Crystal record: Ba4Sn (I4/m)

Ba4Sn was built from Ba4Ga (I4/m) by replacing Ga by Sn.

How was it computed?
Structure relaxed by r2SCAN in our DFT code. Relaxed separately: the hybrid HSE06 (our DFT code), PBEsol (our DFT code) and the machine-learned potential PET-OMAD-S.

Computing times, on virtual CPUs of a shared AMD EPYC server
Method | k-points | One run
r2SCAN (our DFT code) | 10×10×10 | 2 min on 1 CPU
PBEsol (our DFT code) | 10×10×10 | 83 s on 1 CPU
r2SCAN+SOC (our DFT code) | 10×10×10 | 2.1 min on 4 CPUs
TM (VASP) | 10×10×10 | not given
HSE06 (our DFT code) | 8×8×8 | 38 s on 16 CPUs
PET-OMAD-S | n/a | under 1 s on 1 CPU
One run is the wall time to compute the 5-atom cell from scratch, at fixed geometry with those k-points, plus any analysis of its bands, orbitals and charges, which differs between methods.

HSE06 tends to make a metal's bands too wide and its moments too large, so a GGA is often nearer to measurement. The density of states is a broadened average over interpolated bands, and can be 20% or more from the value at the Fermi level itself.

Where are the atoms?
The crystal is tetragonal (I4/m). Its primitive cell in extended XYZ format, in Å:
5
Lattice="0 0 -4.5841 5.4681 -5.4681 -2.292 -5.4681 -5.4681 2.292" pbc="T T T"
Sn 0 0 0
Ba -0.65 -2.659 -2.292
Ba 0.65 -8.277 -2.292
Ba 2.809 -4.818 -4.584
Ba -2.809 -6.118 0

What does the calculation predict?
Property | Method and value
Formation energy (eV/atom) | r2SCAN gives −0.361, HSE06 gives −0.332, PBEsol gives −0.326, PET-OMAD-S gives −0.304
Volume per atom (Å³) | r2SCAN gives 54.83, HSE06 gives 55.08, PBEsol gives 49.16, PET-OMAD-S gives 51.05
Bulk modulus (GPa) | r2SCAN gives 11, HSE06 gives 11, PBEsol gives 12, PET-OMAD-S gives 10
Density of states at E_F (states/eV per atom) | r2SCAN gives 0.89, HSE06 gives 0.72, PBEsol gives 0.97
Shear modulus (GPa) | r2SCAN gives 6, HSE06 gives 7, PBEsol gives 8, PET-OMAD-S gives 7
Debye temperature from elasticity (K) | r2SCAN gives 106, HSE06 gives 112, PBEsol gives 119, PET-OMAD-S gives 109
Highest phonon at Γ (cm⁻¹) | HSE06 gives 100, PBEsol gives 108, PET-OMAD-S gives 100

It has no band gap in r2SCAN. It has none in HSE06 either.

What is known of its stability?
At 0 K, PBEsol finds no imaginary vibration at the zone centre.